Relaxed structures: MnIrPt2

In MnIrPt2, one Ir atom in 8 was replaced by Ni, Cu or Ag. All runs used one cell of 32 atoms, in which the atoms and the lattice relaxed.

MnIrPt2 (P4/mmm), spin-polarized, relaxed in HSE06:
{"group": "P4/mmm", "cell": {"a": 3.853, "c": 3.948}, "sites": [["Ir", "1c", 0.5, 0.5, 0], ["Mn", "1a", 0, 0, 0], ["Pt", "2e", 0, 0.5, 0.5]]}

MnIrPt2 (P4/mmm), spin-polarized, relaxed in HISS:
{"group": "P4/mmm", "cell": {"a": 3.848, "c": 3.946}, "sites": [["Ir", "1c", 0.5, 0.5, 0], ["Mn", "1a", 0, 0, 0], ["Pt", "2e", 0, 0.5, 0.5]]}

Ni substituting for Ir in MnIrPt2 (P4/mmm), 1 in 8, spin-polarized, relaxed in PBEsol:
{"group": "I4/mmm", "cell": {"a": 7.622, "c": 15.466}, "sites": [["Ir", "2a", 0, 0, 0], ["Ir", "4c", 0, 0.5, 0], ["Ir", "4d", 0, 0.5, 0.25], ["Ir", "4e", 0, 0, 0.2509], ["Mn", "8f", 0.25, 0.25, 0.25], ["Mn", "8h", 0.25, 0.25, 0.5], ["Ni", "2b", 0, 0, 0.5], ["Pt", "16n", 0, 0.248, 0.3765], ["Pt", "16n", 0, 0.2507, 0.1253]]}

Ni substituting for Ir in MnIrPt2 (P4/mmm), 1 in 8, spin-polarized, relaxed in HSE06 (doubtful):
{"group": "I4/mmm", "cell": {"a": 7.717, "c": 15.711}, "sites": [["Ir", "2b", 0, 0, 0.5], ["Ir", "4c", 0, 0.5, 0], ["Ir", "4d", 0, 0.5, 0.25], ["Ir", "4e", 0, 0, 0.249], ["Mn", "8f", 0.25, 0.25, 0.25], ["Mn", "8h", 0.2492, 0.2492, 0.5], ["Ni", "2a", 0, 0, 0], ["Pt", "16n", 0, 0.248, 0.124], ["Pt", "16n", 0, 0.2507, 0.3746]]}

Ni substituting for Ir in MnIrPt2 (P4/mmm), 1 in 8, spin-polarized, relaxed in HISS (doubtful):
{"group": "I4/mmm", "cell": {"a": 7.713, "c": 15.7}, "sites": [["Ir", "2a", 0, 0, 0], ["Ir", "4c", 0, 0.5, 0], ["Ir", "4d", 0, 0.5, 0.25], ["Ir", "4e", 0, 0, 0.2511], ["Mn", "8f", 0.25, 0.25, 0.25], ["Mn", "8h", 0.2487, 0.2487, 0], ["Ni", "2b", 0, 0, 0.5], ["Pt", "16n", 0, 0.2478, 0.3759], ["Pt", "16n", 0, 0.2508, 0.1255]]}

Cu substituting for Ir in MnIrPt2 (P4/mmm), 1 in 8, spin-polarized, relaxed in PBEsol:
{"group": "I4/mmm", "cell": {"a": 7.635, "c": 15.461}, "sites": [["Cu", "2b", 0, 0, 0.5], ["Ir", "2a", 0, 0, 0], ["Ir", "4c", 0, 0.5, 0], ["Ir", "4d", 0, 0.5, 0.25], ["Ir", "4e", 0, 0, 0.2509], ["Mn", "8f", 0.25, 0.25, 0.25], ["Mn", "8h", 0.2483, 0.2483, 0], ["Pt", "16n", 0, 0.2485, 0.3759], ["Pt", "16n", 0, 0.2508, 0.1253]]}

Cu substituting for Ir in MnIrPt2 (P4/mmm), 1 in 8, spin-polarized, relaxed in HSE06 (doubtful):
{"group": "I4/mmm", "cell": {"a": 7.719, "c": 15.713}, "sites": [["Cu", "2a", 0, 0, 0], ["Ir", "2b", 0, 0, 0.5], ["Ir", "4c", 0, 0.5, 0], ["Ir", "4d", 0, 0.5, 0.25], ["Ir", "4e", 0, 0, 0.2491], ["Mn", "8f", 0.25, 0.25, 0.25], ["Mn", "8h", 0.2492, 0.2492, 0.5], ["Pt", "16n", 0, 0.2481, 0.1248], ["Pt", "16n", 0, 0.2507, 0.3744]]}

Cu substituting for Ir in MnIrPt2 (P4/mmm), 1 in 8, spin-polarized, relaxed in HISS (doubtful):
{"group": "I4/mmm", "cell": {"a": 7.714, "c": 15.696}, "sites": [["Cu", "2b", 0, 0, 0.5], ["Ir", "2a", 0, 0, 0], ["Ir", "4c", 0, 0.5, 0], ["Ir", "4d", 0, 0.5, 0.25], ["Ir", "4e", 0, 0, 0.2508], ["Mn", "8f", 0.25, 0.25, 0.25], ["Mn", "8h", 0.2494, 0.2494, 0], ["Pt", "16n", 0, 0.248, 0.3749], ["Pt", "16n", 0, 0.2507, 0.1256]]}

Ag substituting for Ir in MnIrPt2 (P4/mmm), 1 in 8, spin-polarized, relaxed in PBEsol:
{"group": "I4/mmm", "cell": {"a": 7.651, "c": 15.553}, "sites": [["Ag", "2b", 0, 0, 0.5], ["Ir", "2a", 0, 0, 0], ["Ir", "4c", 0, 0.5, 0], ["Ir", "4d", 0, 0.5, 0.25], ["Ir", "4e", 0, 0, 0.2505], ["Mn", "8f", 0.25, 0.25, 0.25], ["Mn", "8h", 0.2455, 0.2455, 0], ["Pt", "16n", 0, 0.2503, 0.1253], ["Pt", "16n", 0, 0.2512, 0.3733]]}

Ag substituting for Ir in MnIrPt2 (P4/mmm), 1 in 8, spin-polarized, relaxed in HSE06:
{"group": "I4/mmm", "cell": {"a": 7.734, "c": 15.805}, "sites": [["Ag", "2a", 0, 0, 0], ["Ir", "2b", 0, 0, 0.5], ["Ir", "4c", 0, 0.5, 0], ["Ir", "4d", 0, 0.5, 0.25], ["Ir", "4e", 0, 0, 0.2496], ["Mn", "8f", 0.25, 0.25, 0.25], ["Mn", "8h", 0.2466, 0.2466, 0.5], ["Pt", "16n", 0, 0.2501, 0.3743], ["Pt", "16n", 0, 0.2508, 0.1272]]}

Ag substituting for Ir in MnIrPt2 (P4/mmm), 1 in 8, spin-polarized, relaxed in HISS (doubtful):
{"group": "I4/mmm", "cell": {"a": 7.732, "c": 15.782}, "sites": [["Ag", "2b", 0, 0, 0.5], ["Ir", "2a", 0, 0, 0], ["Ir", "4c", 0, 0.5, 0], ["Ir", "4d", 0, 0.5, 0.25], ["Ir", "4e", 0, 0, 0.2503], ["Mn", "8f", 0.25, 0.25, 0.25], ["Mn", "8h", 0.2468, 0.2468, 0], ["Pt", "16n", 0, 0.2501, 0.1258], ["Pt", "16n", 0, 0.2506, 0.3725]]}
